Relaxed structures: NiGe

In NiGe, every Ni atom was replaced by Pd or Pt. Each began in the structure of NiGe, and the atoms and the lattice relaxed within its symmetry.

PdGe (Pnma), relaxed in PBE:
{"group": "Pnma", "cell": {"a": 5.814, "b": 3.61, "c": 6.322}, "sites": [["Ge", "4c", 0.1854, 0.25, 0.4204], ["Pd", "4c", 0.0038, 0.25, 0.8098]]}

PtGe (Pnma), relaxed in PBE:
{"group": "Pnma", "cell": {"a": 5.832, "b": 3.753, "c": 6.167}, "sites": [["Ge", "4c", 0.1864, 0.25, 0.4118], ["Pt", "4c", 0.0018, 0.75, 0.1925]]}

PtGe (Pnma), held on the lattice of NiGe, relaxed in PBE:
{"group": "Pnma", "cell": {"a": 5.391, "b": 3.487, "c": 5.842}, "sites": [["Ge", "4c", 0.1713, 0.25, 0.4151], ["Pt", "4c", 0.013, 0.25, 0.8165]]}
